Mg3Zn3Se2Te4 (P3m1)

This crystal was modelled from Mg3Cd3Se2Te4 (P3m1; itself made from CdTe by substitution) by replacing Cd by Zn.

How was it computed?
The geometry is from PBEsol (VASP, 500 eV cutoff) under symmetry constraints. Values from the hybrid HSE06 (VASP) follow a separate relaxation.

Computing times, on virtual CPUs of a shared Intel Xeon server
Method | k-points | One run
PBEsol (VASP) | 6×6×1 | not given
TASK (GPAW) | 6×6×1 | 2.9 min on 2 CPUs
HSE12s (VASP) | 4×4×1 | not given
HSE06 (VASP) | 4×4×1 | not given
One run is the wall time to compute the 12-atom cell from scratch, at fixed geometry with those k-points, plus any analysis of its bands, orbitals and charges, which differs between methods. Semilocal runs correct the energies, forces and stresses of HSE06 (VASP) for a coarse k-mesh, and a single run's time leaves them out.

Spin-orbit coupling is left out of the properties listed below, though the crystal holds Te. The HSE06 k-mesh is coarse, which can put its gap about 0.1 eV off.

Where are the atoms?
data_Mg3Zn3Se2Te4
_symmetry_space_group_name_H-M 'P3m1'
_symmetry_Int_Tables_number 156
_cell_length_a 4.304
_cell_length_b 4.304
_cell_length_c 21.155
_cell_angle_alpha 90
_cell_angle_beta 90
_cell_angle_gamma 120
loop_
_atom_site_label
_atom_site_fract_x
_atom_site_fract_y
_atom_site_fract_z
Mg1 0.6667 0.3333 0.1542
Mg2 0.3333 0.6667 0.3388
Mg3 0.6667 0.3333 0.496
Se1 0.3333 0.6667 0.1192
Se2 0.3333 0.6667 0.4603
Zn1 0.3333 0.6667 0.0032
Zn2 0.3333 0.6667 0.6705
Zn3 0.6667 0.3333 0.8365
Te1 0.6667 0.3333 0.2861
Te2 0.6667 0.3333 0.6287
Te3 0.3333 0.6667 0.7952
Te4 0.6667 0.3333 0.9613

What does the calculation predict?
Property | Method and value
Band gap (eV) | PBEsol gives 1.36, HSE06 gives 2.27
Formation energy (eV/atom) | PBEsol gives −0.722, HSE06 gives −0.935
Volume per atom (Å³) | PBEsol gives 28.28, HSE06 gives 28.86
Bulk modulus (GPa) | PBEsol gives 46

In PBEsol the gap is direct; the valence edge is mainly Te p; the conduction edge is mainly Zn s, Te s and Se s. TASK in the program GPAW disagrees on the band gap, giving 2.93 eV.

What is known of its stability?
At 0 K, PBEsol finds no imaginary vibration at the zone centre.